SnGeC3Si7 (Cm)

SnGeC3Si7 was built from SnGe4Si7 (Cm; itself made from Si by substitution) by replacing 75% of the Ge by C in an ordered pattern.

Method
VASP relaxed the cell in PBEsol, with PBE PAW potentials (C, Si, Ge_d, Sn_d), a 520 eV cutoff, Gaussian smearing of 0.1 eV. A copy was also relaxed with the machine-learned potential PET-OMat-S.

Computing times, on virtual CPUs of a shared Intel Xeon server
Method | k-points | One run
PBEsol (VASP) | 8×8×3 | 3.9 min on 1 CPU
r2SCAN (VASP) | 8×8×3 | 6.5 min on 2 CPUs
PET-OMat-S | n/a | under 1 s on 1 CPU
One run is the wall time to compute the 12-atom cell from scratch, at fixed geometry with those k-points, plus any analysis of its bands, orbitals and charges, which differs between methods.

The formation energy's elemental references include diamond-cubic C. The density of states is a broadened average over interpolated bands, and can be 20% or more from the value at the Fermi level itself.

Structure
The crystal is monoclinic (Cm). Its primitive cell in extended XYZ format, in Å:
12
Lattice="0 0 -3.3155 1.7904 -6.5783 -1.6578 -8.3328 0.0162 0" pbc="T T T"
Si -5.553 -5.555 -3.316
Si -4.013 -1.221 -3.316
Si -3.611 -3.789 -1.658
Si -0.593 -5.213 -3.316
Si -2.076 -5.531 -1.658
Si -1.209 -2.239 -3.316
Si -7.053 -3.346 -1.658
C -3.06 -2.862 -3.316
C 0.256 -3.528 -3.316
C -5.458 -4.495 -1.658
Ge -0.949 -0.505 -1.658
Sn -5.934 -1.09 -1.658

Properties
Method | Formation energy (eV/atom) | Volume per atom (Å³) | Bulk modulus (GPa) | Density of states within 0.4 eV of E_F (states/eV per atom)
PBEsol | 0.274 | 15.14 | n/a | 0.25
PET-OMat-S | 0.291 | 15.51 | 107 | n/a

It has no band gap in PBEsol. The tight-binding model GFN1-xTB has no result, as it failed a test of convergence.

Stability
At 0 K, PET-OMat-S finds it unstable, with imaginary vibration in a supercell of 48 atoms (down to 37i cm⁻¹). In PBEsol it is unstable against its elements.